MnZnS2 (P-6m2)

This crystal was modelled from MnZnTe2 (Amm2; itself made from ZnTe by substitution) by replacing Te by S.

Method
The geometry is from PBEsol (VASP, 520 eV cutoff) under symmetry constraints.

Computing times, on virtual CPUs of a shared server
Method | k-points | One run
PBEsol (VASP) | 7×10×10 | 3.6 min on 1 CPU
One run is the wall time to compute the 4-atom cell from scratch, at fixed geometry with those k-points, plus any analysis of its bands, orbitals and charges, which differs between methods.

A machine-learned potential finds that this structure, once disturbed, distorts and gains at least 90 meV per atom. The density of states is a broadened average over interpolated bands, and can be 20% or more from the value at the Fermi level itself. The formation energy's elemental references include antiferromagnetic fcc Mn and the S8 molecule. The Fermi velocity is from interpolated bands, which at times puts it 10 to 20% too low. The spins were started parallel, and another order may lie lower.

Properties
Property | PBEsol
Formation energy (eV/atom) | −0.478
Spin moment per atom (μB) | 1.23
Volume per atom (Å³) | 19.41
Density of states at E_F (states/eV per atom) | 0.24
Mean Fermi velocity (10⁵ m/s) | 2.2

It has no band gap in PBEsol, and the states at the Fermi level are mainly Mn d.

Structure
The crystal is hexagonal (P-6m2). Its primitive cell in JSON:
{"lattice_angstrom": [[5.3519, 0.0, 0.0], [0.0, 2.0466, 3.5448], [0.0, -2.0466, 3.5448]], "species": ["Mn", "Zn", "S", "S"], "fractional": [[0.5, 0.6667, 0.6667], [0.0, 0.3333, 0.3333], [0.5, 0.3333, 0.3333], [0.0, 0.6667, 0.6667]]}